Crystal record: KCoTe2 (R3m)

This crystal was built from KRhSe2 (R3m) by replacing Rh by Co, then replacing Se by Te.

r2SCAN: meta-GGA DFT (our DFT code), gave the structure
HSE06: hybrid DFT (our DFT code), relaxed for itself
PBEsol: plane-wave DFT (our DFT code), relaxed for itself

Computing times, on virtual CPUs of a shared AMD EPYC server
Method | k-points | One run
r2SCAN (our DFT code) | 13×13×13 | 2.3 min on 1 CPU
r2SCAN (VASP) | 13×13×13 | not given
PBEsol (our DFT code) | 13×13×13 | 1.9 min on 1 CPU
mBEEF (VASP) | 13×13×13 | not given
r2SCAN+rVV10 (our DFT code) | 13×13×13 | 93 s on 1 CPU
ωB97X (VASP) | 5×5×5 | not given
HSE06 (our DFT code) | 12×12×12 | 70 s on 16 CPUs
RPA@r2SCAN (VASP) | n/a | not given
One run is the wall time to compute the 4-atom cell from scratch, at fixed geometry with those k-points, plus any analysis of its bands, orbitals and charges, which differs between methods. Semilocal runs correct the energies, forces and stresses of ωB97X (VASP) for a coarse k-mesh, and a single run's time leaves them out. The RPA's time for a cell covers about twenty starts of its program, on the primitive cell and several k-meshes, which count as one run.

The properties listed below are for a state with no moment on Co. Spin-orbit coupling is left out of the properties listed below, though the crystal holds Te.

data_KCoTe2
_symmetry_space_group_name_H-M 'R3m'
_symmetry_Int_Tables_number 160
_cell_length_a 3.943
_cell_length_b 3.943
_cell_length_c 23.63
_cell_angle_alpha 90
_cell_angle_beta 90
_cell_angle_gamma 120
loop_
_atom_site_label
_atom_site_fract_x
_atom_site_fract_y
_atom_site_fract_z
K1 0 0 0.0015
Te1 0 0 0.556
Te2 0 0 0.7805
Co1 0 0 0.1683

Co has 6 Te at 2.61 to 2.62 Å.

Property | r2SCAN | HSE06 | PBEsol
Band gap (eV) | 0.39 | 0.73 | 0.12
Formation energy (eV/atom) | −0.482 | −0.510 | −0.427
Volume per atom (Å³) | 26.51 | 26.40 | 25.56
Bulk modulus (GPa) | n/a | n/a | 46
Harmonic-mean electron mass (m_e) | 0.355 | n/a | n/a
Harmonic-mean hole mass (m_e) | n/a | 0.36 | n/a

In r2SCAN the gap is indirect; the valence edge is mainly Te p. ωB97X typically makes a semiconductor's gap 4.2 eV too wide. The hybrid ωB97X in the program VASP disagrees on the band gap, giving 4.59 eV.

At 0 K, r2SCAN finds no imaginary vibration at the zone centre. The RPA's numerical error is about 5 meV per atom in a crystal with a clear gap and 15 in one without, or at times three times that, so it doesn't resolve smaller differences. Its formation energies count from magnetic elements whose own energies can be 0.1 to 0.2 eV per atom off. In RPA@r2SCAN (VASP), at the r2SCAN geometry, this crystal's formation energy from the elements is −0.500 eV/atom.